Relaxed structures: NiPSe3

Sheets with different numbers of (001) layers were taken from layered NiPSe3, stacked as in the bulk. Each sheet stands free in vacuum, and its atoms and in-plane lattice relaxed.

NiPSe3 (C2/m), spin-polarized, not the ground state, relaxed in r2SCAN+rVV10:
{"group": "C2/m", "cell": {"a": 6.142, "b": 10.64, "c": 6.91, "beta": 107.12}, "sites": [["Ni", "4g", 0, 0.1669, 0], ["P", "4i", 0.0555, 0.5, 0.1654], ["Se", "4i", 0.2306, 0, 0.2418], ["Se", "8j", 0.2446, 0.1751, 0.7588]]}

NiPSe3 (C2/m), spin-polarized, not the ground state, relaxed in rVV10:
{"group": "C2/m", "cell": {"a": 6.239, "b": 10.808, "c": 6.848, "beta": 107.51}, "sites": [["Ni", "4g", 0, 0.1672, 0], ["P", "4i", 0.0572, 0.5, 0.171], ["Se", "4i", 0.2263, 0, 0.2441], ["Se", "8j", 0.2417, 0.1775, 0.7561]]}

A sheet of NiPSe3 (C2/m), 1 layer, spin-polarized, not the ground state, relaxed in r2SCAN+rVV10:
10
Lattice="6.1409 0 0 -3.0705 5.3182 0 0 0 16.1873" pbc="T T F"
Se 0.923 0 6.496
Se 4.144 1.86 6.496
Se 1.074 3.458 6.496
P 3.07 0 7.002
Ni 0 1.773 8.094
Ni 3.07 3.545 8.094
P 3.07 0 9.185
Se 5.218 0 9.691
Se 1.997 1.86 9.691
Se -1.074 3.458 9.691

A sheet of NiPSe3 (C2/m), 1 layer, spin-polarized, not the ground state, relaxed in rVV10:
10
Lattice="6.2289 0 0 -3.1144 5.3944 0 0 0 16.1873" pbc="T T F"
Se 0.91 0 6.485
Se 4.217 1.909 6.485
Se 1.102 3.485 6.485
P 3.114 0 6.98
Ni 0 1.798 8.094
Ni 3.114 3.596 8.094
P 3.114 0 9.208
Se 5.319 0 9.702
Se 2.012 1.909 9.702
Se -1.102 3.485 9.702

A sheet of NiPSe3 (C2/m), 2 layers, spin-polarized, not the ground state, relaxed in r2SCAN+rVV10:
20
Lattice="6.1413 0 0 -3.0707 5.3191 0 0 0 22.718" pbc="T T F"
Se 0.925 0 6.451
Se 4.147 1.859 6.45
Se 1.076 3.46 6.45
P 3.073 0 6.96
Ni 0.002 1.774 8.046
Ni 3.073 3.545 8.046
P 3.069 0 9.144
Se 5.219 0 9.647
Se 1.995 1.863 9.642
Se -1.076 3.456 9.642
Se 2.958 0 13.071
Se 0.041 1.863 13.076
Se 3.111 3.456 13.076
P 5.109 0 13.574
Ni 2.033 1.774 14.672
Ni -1.037 3.545 14.672
P 5.104 0 15.758
Se 1.11 0 16.267
Se 4.03 1.859 16.268
Se 0.96 3.46 16.268

A sheet of NiPSe3 (C2/m), 2 layers, spin-polarized, not the ground state, relaxed in rVV10:
20
Lattice="6.2339 0 0 -3.1169 5.3972 0 0 0 22.718" pbc="T T F"
Se 0.908 0 6.473
Se 4.218 1.909 6.468
Se 1.101 3.488 6.468
P 3.115 0 6.964
Ni 0 1.802 8.073
Ni 3.117 3.595 8.073
P 3.111 0 9.194
Se 5.322 0 9.678
Se 2.008 1.916 9.674
Se -1.109 3.481 9.674
Se 2.978 0 13.04
Se 0.058 1.916 13.044
Se 3.175 3.481 13.044
P 5.189 0 13.524
Ni 2.067 1.802 14.645
Ni -1.05 3.595 14.645
P 5.185 0 15.754
Se 1.159 0 16.245
Se 4.083 1.909 16.25
Se 0.966 3.488 16.25
